Computed properties of HfMoO4F2 (Pmmm)

This crystal was built from ZrWO4F2 (Pmmm; itself made from TaO2F by substitution) by replacing W by Mo, then replacing Zr by Hf.

Method
VASP relaxed the cell in PBE, with PBE PAW potentials (O, F, Mo_sv, Hf_pv), a 520 eV cutoff, Gaussian smearing of 0.1 eV. A copy was also relaxed with the machine-learned potential PET-OMAD-S.

Computing times, on virtual CPUs of a shared server
Method | k-points | One run
PBE (VASP) | 10×9×5 | not given
r2SCAN (Quantum ESPRESSO) | 10×9×5 | 14 min on 8 CPUs
PET-OMAD-S | n/a | under 1 s on 1 CPU
One run is the wall time to compute the 8-atom cell from scratch, at fixed geometry with those k-points, plus any analysis of its bands, orbitals and charges, which differs between methods.

A machine-learned potential finds that this structure, once disturbed, distorts and gains at least 46 meV per atom. The density of states is a broadened average over interpolated bands, and can be 20% or more from the value at the Fermi level itself. The k-mesh alone can make changes of about 3% in the density of states, so its trend here is hardly resolved.

Structure
{"space_group": "Pmmm (No. 47)", "abc_angstrom": [3.896, 4.121, 7.881], "angles": [90, 90, 90], "sites": [["O", "1b", 0.5, 0, 0], ["O", "2q", 0, 0, 0.2305], ["O", "1d", 0.5, 0, 0.5], ["F", "1e", 0, 0.5, 0], ["F", "1g", 0, 0.5, 0.5], ["Hf", "1c", 0, 0, 0.5], ["Mo", "1a", 0, 0, 0]]}

Stability
At 0 K, PET-OMAD-S finds it unstable, with imaginary vibration at the zone centre (down to 278i cm⁻¹).

Properties
Method | Formation energy (eV/atom) | Volume per atom (Å³) | Bulk modulus (GPa) | Density of states at E_F (states/eV per atom)
PBE | −2.615 | 15.82 | n/a | 0.24
PET-OMAD-S | n/a | 15.46 | 150 | n/a

It has no band gap in PBE, and the states at the Fermi level are mainly O p and Mo d.